Relaxed structures: ZrBeSi

Biaxial strain was applied to ZrBeSi in the (11-20) plane. Positive strain is tensile. Indices refer to the conventional cell of the ordered crystal (P63/mmc). The atoms and the rest of the lattice relaxed, so that the only stress is the imposed one.

ZrBeSi (P63/mmc), relaxed in PBEsol (Quantum ESPRESSO):
{"group": "P6_3/mmc", "cell": {"a": 3.712, "c": 7.152}, "sites": [["Be", "2c", "1/3", "2/3", 0.25], ["Si", "2d", "1/3", "2/3", 0.75], ["Zr", "2a", 0, 0, 0]]}

ZrBeSi (P63/mmc), -1% biaxial strain in the (11-20) plane, relaxed in PBEsol (Quantum ESPRESSO):
{"group": "Cmcm", "cell": {"a": 3.729, "b": 6.365, "c": 7.081}, "sites": [["Be", "4c", 0, 0.3316, 0.75], ["Si", "4c", 0, 0.3333, 0.25], ["Zr", "4a", 0, 0, 0]]}

ZrBeSi (P63/mmc), -2% biaxial strain in the (11-20) plane, relaxed in PBEsol (Quantum ESPRESSO):
{"group": "Cmcm", "cell": {"a": 3.744, "b": 6.301, "c": 7.009}, "sites": [["Be", "4c", 0, 0.3302, 0.75], ["Si", "4c", 0, 0.3335, 0.25], ["Zr", "4a", 0, 0, 0]]}

ZrBeSi (P63/mmc), -3% biaxial strain in the (11-20) plane, relaxed in PBEsol (Quantum ESPRESSO):
{"group": "Cmcm", "cell": {"a": 3.761, "b": 6.237, "c": 6.938}, "sites": [["Be", "4c", 0, 0.3288, 0.75], ["Si", "4c", 0, 0.3336, 0.25], ["Zr", "4a", 0, 0, 0]]}

ZrBeSi (P63/mmc), -3% biaxial strain in the (11-20) plane, other dimensions held, relaxed in PBEsol (Quantum ESPRESSO):
{"group": "Cmcm", "cell": {"a": 3.712, "b": 6.237, "c": 6.938}, "sites": [["Be", "4c", 0, 0.3299, 0.75], ["Si", "4c", 0, 0.3336, 0.25], ["Zr", "4a", 0, 0, 0]]}
